Relaxed structures: PtS

In PtS, one S atom in 16 was replaced by Si or Sn. All runs used one cell of 32 atoms, in which the atoms and the lattice relaxed.

Si substituting for S in PtS (P42/mmc), 1 in 16, spin-polarized, relaxed in r2SCAN:
{"group": "I-42m", "cell": {"a": 9.833, "c": 12.392}, "sites": [["Pt", "8i", 0.1194, 0.1194, 0.63], ["Pt", "8i", 0.1262, 0.1262, 0.1233], ["Pt", "16j", 0.1202, 0.3704, 0.3761], ["S", "2a", 0, 0, 0], ["S", "4c", 0, 0.5, 0], ["S", "4d", 0, 0.5, 0.25], ["S", "4e", 0, 0, 0.2429], ["S", "8i", 0.2443, 0.2443, 0.5022], ["S", "8i", 0.2446, 0.2446, 0.2537], ["Si", "2b", 0, 0, 0.5]]}

Si substituting for S in PtS (P42/mmc), 1 in 16, spin-polarized, relaxed in PBEsol (doubtful):
{"group": "I-42m", "cell": {"a": 9.761, "c": 12.325}, "sites": [["Pt", "8i", 0.1207, 0.1207, 0.63], ["Pt", "8i", 0.126, 0.126, 0.1233], ["Pt", "16j", 0.1194, 0.3697, 0.3762], ["S", "2a", 0, 0, 0], ["S", "4c", 0, 0.5, 0], ["S", "4d", 0, 0.5, 0.25], ["S", "4e", 0, 0, 0.2437], ["S", "8i", 0.2444, 0.2444, 0.5022], ["S", "8i", 0.2444, 0.2444, 0.2538], ["Si", "2b", 0, 0, 0.5]]}

Sn substituting for S in PtS (P42/mmc), 1 in 16, spin-polarized, relaxed in r2SCAN:
{"group": "I-42m", "cell": {"a": 9.905, "c": 12.437}, "sites": [["Pt", "8i", 0.1246, 0.1246, 0.1234], ["Pt", "8i", 0.1281, 0.1281, 0.6415], ["Pt", "16j", 0.118, 0.3686, 0.3777], ["S", "2a", 0, 0, 0], ["S", "4c", 0, 0.5, 0], ["S", "4d", 0, 0.5, 0.25], ["S", "4e", 0, 0, 0.242], ["S", "8i", 0.2388, 0.2388, 0.2578], ["S", "8i", 0.2452, 0.2452, 0.5046], ["Sn", "2b", 0, 0, 0.5]]}

Sn substituting for S in PtS (P42/mmc), 1 in 16, spin-polarized, relaxed in PBEsol (doubtful):
{"group": "I-42m", "cell": {"a": 9.831, "c": 12.369}, "sites": [["Pt", "8i", 0.1247, 0.1247, 0.123], ["Pt", "8i", 0.1288, 0.1288, 0.6418], ["Pt", "16j", 0.1169, 0.3676, 0.3776], ["S", "2a", 0, 0, 0], ["S", "4c", 0, 0.5, 0], ["S", "4d", 0, 0.5, 0.25], ["S", "4e", 0, 0, 0.242], ["S", "8i", 0.2385, 0.2385, 0.2579], ["S", "8i", 0.2448, 0.2448, 0.5045], ["Sn", "2b", 0, 0, 0.5]]}
